Relaxed structures: AuSbTe2

Biaxial strain was applied to AuSbTe2 in the (0001) plane. Positive strain is tensile. The atoms and the rest of the lattice relaxed, so that the only stress is the imposed one.

AuSbTe2 (R3m), relaxed in LDA (SIESTA):
{"group": "R3m", "cell": {"a": 4.129, "c": 21.324}, "sites": [["Au", "3a", 0, 0, 0.3742], ["Sb", "3a", 0, 0, 0.6372], ["Te", "3a", 0, 0, 0.1087], ["Te", "3a", 0, 0, 0.8798]]}

AuSbTe2 (R3m), -0.5% biaxial strain in the (0001) plane, relaxed in PBE (GPAW):
{"group": "R3m", "cell": {"a": 4.211, "c": 21.67}, "sites": [["Au", "3a", 0, 0, 0.3757], ["Sb", "3a", 0, 0, 0.6358], ["Te", "3a", 0, 0, 0.1077], ["Te", "3a", 0, 0, 0.8808]]}

AuSbTe2 (R3m), -0.5% biaxial strain in the (0001) plane, relaxed in LDA (SIESTA):
{"group": "R3m", "cell": {"a": 4.109, "c": 21.486}, "sites": [["Au", "3a", 0, 0, 0.3742], ["Sb", "3a", 0, 0, 0.6371], ["Te", "3a", 0, 0, 0.1088], ["Te", "3a", 0, 0, 0.8799]]}

AuSbTe2 (R3m), -1% biaxial strain in the (0001) plane, relaxed in PBE (GPAW):
{"group": "R3m", "cell": {"a": 4.19, "c": 21.825}, "sites": [["Au", "3a", 0, 0, 0.3755], ["Sb", "3a", 0, 0, 0.6358], ["Te", "3a", 0, 0, 0.1078], ["Te", "3a", 0, 0, 0.8809]]}

AuSbTe2 (R3m), -1% biaxial strain in the (0001) plane, relaxed in LDA (SIESTA):
{"group": "R3m", "cell": {"a": 4.089, "c": 21.648}, "sites": [["Au", "3a", 0, 0, 0.3741], ["Sb", "3a", 0, 0, 0.6369], ["Te", "3a", 0, 0, 0.1089], ["Te", "3a", 0, 0, 0.88]]}

AuSbTe2 (R3m), -1.5% biaxial strain in the (0001) plane, relaxed in PBE (GPAW):
{"group": "R3m", "cell": {"a": 4.169, "c": 21.969}, "sites": [["Au", "3a", 0, 0, 0.3754], ["Sb", "3a", 0, 0, 0.6357], ["Te", "3a", 0, 0, 0.108], ["Te", "3a", 0, 0, 0.8809]]}

AuSbTe2 (R3m), -1.5% biaxial strain in the (0001) plane, relaxed in LDA (SIESTA):
{"group": "R3m", "cell": {"a": 4.068, "c": 21.804}, "sites": [["Au", "3a", 0, 0, 0.6259], ["Sb", "3a", 0, 0, 0.3632], ["Te", "3a", 0, 0, 0.12], ["Te", "3a", 0, 0, 0.8909]]}

AuSbTe2 (R3m), -1.5% biaxial strain in the (0001) plane, other dimensions held, relaxed in PBE (GPAW):
{"group": "R3m", "cell": {"a": 4.169, "c": 21.505}, "sites": [["Au", "3a", 0, 0, 0.3752], ["Sb", "3a", 0, 0, 0.6357], ["Te", "3a", 0, 0, 0.1092], ["Te", "3a", 0, 0, 0.8799]]}

AuSbTe2 (R3m), -1.5% biaxial strain in the (0001) plane, other dimensions held, relaxed in LDA (SIESTA):
{"group": "R3m", "cell": {"a": 4.068, "c": 21.321}, "sites": [["Au", "3a", 0, 0, 0.6259], ["Sb", "3a", 0, 0, 0.3633], ["Te", "3a", 0, 0, 0.1207], ["Te", "3a", 0, 0, 0.8902]]}
